Relaxed structures: Ga3AlP3As

Films of Ga3AlP3As with (11-20) faces were cut to different thicknesses. Each has the bulk's composition, and bare surfaces. Indices refer to the conventional cell of the ordered crystal (R3m). The in-plane lattice was held at the bulk's, and all atoms relaxed.

Ga3AlP3As (R3m), relaxed in PBEsol (VASP):
{"group": "R3m", "cell": {"a": 3.888, "c": 38.115}, "sites": [["Al", "3a", 0, 0, 0.2519], ["As", "3a", 0, 0, 0.1875], ["Ga", "3a", 0, 0, 0.0008], ["Ga", "3a", 0, 0, 0.4978], ["Ga", "3a", 0, 0, 0.7494], ["P", "3a", 0, 0, 0.4362], ["P", "3a", 0, 0, 0.6876], ["P", "3a", 0, 0, 0.9388]]}

The (11-20) surface of Ga3AlP3As (R3m), 3.9 Å film, relaxed in PBEsol (VASP):
16
Lattice="12.9019 0 0 -1.1719 6.6321 0 0 0 14.9443" pbc="T T F"
As 6.537 4.796 6.159
P 0.682 1.408 6.347
P 10.09 3.046 6.314
P 3.004 6.455 6.333
Ga 2.828 1.487 7.229
Ga 12.232 3.087 7.204
Al 8.738 4.722 7.22
Ga 5.156 6.502 7.21
Al 9.324 1.406 7.725
Ga 5.742 3.186 7.734
Ga 2.242 4.803 7.715
Ga 11.646 6.403 7.74
P 3.589 3.139 8.611
P 0.096 4.724 8.597
P 9.504 6.362 8.631
As 7.123 1.48 8.785

The (11-20) surface of Ga3AlP3As (R3m), 5.8 Å film, relaxed in PBEsol (VASP):
24
Lattice="12.9019 0 0 -1.1719 6.6321 0 0 0 16.8885" pbc="T T F"
As 6.434 4.508 6.177
P 0.586 1.241 6.326
P 10.021 2.902 6.32
P 2.873 6.212 6.316
Ga 5.132 6.442 6.805
Ga 2.829 1.477 6.884
Ga 12.256 3.13 6.882
Al 8.757 4.784 6.869
Ga 0.108 0.198 8.444
As 7.126 1.422 8.444
Al 9.559 1.896 8.444
P 3.579 3.088 8.444
Ga 5.922 3.564 8.444
P 0.089 4.737 8.444
Ga 2.427 5.183 8.444
P 9.485 6.394 8.444
Ga 2.829 1.477 10.005
Ga 12.256 3.13 10.006
Al 8.757 4.784 10.019
Ga 5.132 6.442 10.083
P 0.586 1.241 10.563
P 10.021 2.902 10.569
P 2.873 6.212 10.572
As 6.434 4.508 10.712

The (11-20) surface of Ga3AlP3As (R3m), 7.8 Å film, relaxed in PBEsol (VASP):
32
Lattice="12.9019 0 0 -1.1719 6.6321 0 0 0 18.8328" pbc="T T F"
As 6.437 4.515 6.115
P 0.581 1.238 6.331
P 10.028 2.908 6.312
P 2.866 6.207 6.32
Ga 5.115 6.383 6.89
Ga 2.799 1.427 6.989
Ga 12.238 3.086 6.994
Al 8.716 4.722 6.978
Ga 0.07 0.112 8.347
Al 9.517 1.8 8.326
Ga 5.866 3.462 8.272
Ga 2.394 5.101 8.358
As 7.096 1.363 8.488
P 3.55 3.032 8.488
P 0.066 4.683 8.509
P 9.465 6.335 8.497
P 0.652 1.367 10.324
P 10.051 3.019 10.336
As 6.51 4.679 10.345
P 2.964 6.349 10.345
Ga 2.98 1.785 10.475
Ga -0.516 3.428 10.485
Al 8.931 5.116 10.507
Ga 6.452 0.146 10.561
Ga 2.213 4.743 11.844
Ga 11.652 6.402 11.839
Al 9.302 1.405 11.855
Ga 5.701 3.067 11.942
P 3.452 2.891 12.512
P -0.005 4.554 12.502
P 9.442 6.224 12.521
As 7.023 1.199 12.718

The (11-20) surface of Ga3AlP3As (R3m), 9.7 Å film, relaxed in PBEsol (VASP):
40
Lattice="12.9019 0 0 -1.1719 6.6321 0 0 0 20.777" pbc="T T F"
As 6.419 4.468 6.131
P 10.014 2.877 6.335
P 2.835 6.162 6.337
P 0.564 1.208 6.357
Ga 5.091 6.347 6.844
Ga 2.787 1.398 6.978
Ga 12.226 3.065 6.983
Al 8.706 4.703 6.954
Ga 5.861 3.445 8.316
Ga 0.073 0.109 8.403
As 7.091 1.351 8.396
Al 9.51 1.79 8.37
Ga 2.386 5.088 8.405
P 9.469 6.332 8.449
P 3.543 3.021 8.46
P 0.062 4.677 8.478
Ga 6.427 0.095 10.389
P 0.628 1.318 10.389
Ga 2.967 1.751 10.389
P 10.036 2.971 10.389
Ga -0.528 3.399 10.389
As 6.489 4.626 10.389
Al 8.915 5.078 10.389
P 2.934 6.296 10.389
P 3.543 3.021 12.317
P 0.062 4.677 12.299
P 9.469 6.332 12.328
Ga 0.073 0.109 12.374
As 7.091 1.351 12.381
Al 9.51 1.79 12.407
Ga 2.386 5.088 12.372
Ga 5.861 3.445 12.461
Ga 2.787 1.398 13.799
Ga 12.226 3.065 13.794
Al 8.706 4.703 13.823
Ga 5.091 6.347 13.933
P 0.564 1.208 14.42
P 10.014 2.877 14.442
P 2.835 6.162 14.44
As 6.419 4.468 14.646
